Trigonal Co2SeS from first principles

Co2SeS was modelled from TiSe (P63/mmc) by making a 4 + 4 superlattice of Se and S (0001) planes, then replacing Ti by Co.

How was it computed?
r2SCAN: meta-GGA DFT, gave the structure
HSE06: hybrid DFT, at the r2SCAN geometry
PBEsol: plane-wave DFT, relaxed for itself

Computing times, on virtual CPUs of a shared AMD EPYC server
Method | k-points | One run
r2SCAN | 11×11×1 | 78 s on 1 CPU
PBEsol | 11×11×1 | 42 s on 1 CPU
r2SCAN+rVV10 | 11×11×1 | 48 s on 1 CPU
HSE06 | 10×10×1 | 3.7 min on 6 CPUs
PBEsol+DMFT (w2dynamics) | 12×12×2 | not given
One run is the wall time to compute the 16-atom cell from scratch, at fixed geometry with those k-points, plus any analysis of its bands, orbitals and charges, which differs between methods. DMFT's k-points and times are for primitive cells, which can have fewer atoms, and one run covers its bands and all the iterations of its loop.

The cell's proportions changed by 33% as it relaxed. A machine-learned potential finds that this structure, once disturbed, distorts and gains at least 24 meV per atom. The properties listed below are for a state with no moment on Co. The formation energy's elemental references include the S8 molecule. HSE06 tends to make a metal's bands too wide and its moments too large, so a GGA is often nearer to measurement. The density of states is a broadened average over interpolated bands, and can be 20% or more from the value at the Fermi level itself.

What does the calculation predict?
Property | r2SCAN | HSE06 | PBEsol
Formation energy (eV/atom) | −0.183 | n/a | −0.282
Volume per atom (Å³) | 13.37 | n/a | 12.91
Density of states within 0.4 eV of E_F (states/eV per atom) | 0.72 | 0.39 | 0.92

It has no band gap in r2SCAN, and the states at the Fermi level are mainly Co d. It has none in HSE06 either. Dynamical mean-field theory (PBEsol+DMFT in w2dynamics; U = 7.3 eV and J = 0.88 eV on Co d; a static U of 3 eV on S p and 3 eV on Se p) describes the paramagnet at 600 K. Such results depend on U and J, and some true Mott insulators stay metals. The paramagnet is a Fermi liquid. It has a mass enhancement of 1.7 and no large unscreened d moment.

What is known of its stability?
At 0 K, the machine-learned potential MACE-MPA-0 finds it unstable, with imaginary vibration at the zone centre (down to 64i cm⁻¹).

Where are the atoms?
The crystal is trigonal (P-3m1). Its primitive cell in fractional coordinates:
a, b, c = 3.409, 3.409, 21.263 Å; α, β, γ = 90°, 90°, 120°
Co 0 0 0.0111
Co 0 0 0.25
Co 0 0 0.4889
Co 0 0 0.75
Co 0 0 0.1306
Co 0 0 0.3694
Co 0 0 0.6197
Co 0 0 0.8803
S 0.3333 0.6667 0.0703
S 0.3333 0.6667 0.31
S 0.6667 0.3333 0.19
S 0.6667 0.3333 0.4297
Se 0.3333 0.6667 0.5546
Se 0.3333 0.6667 0.8151
Se 0.6667 0.3333 0.6849
Se 0.6667 0.3333 0.9454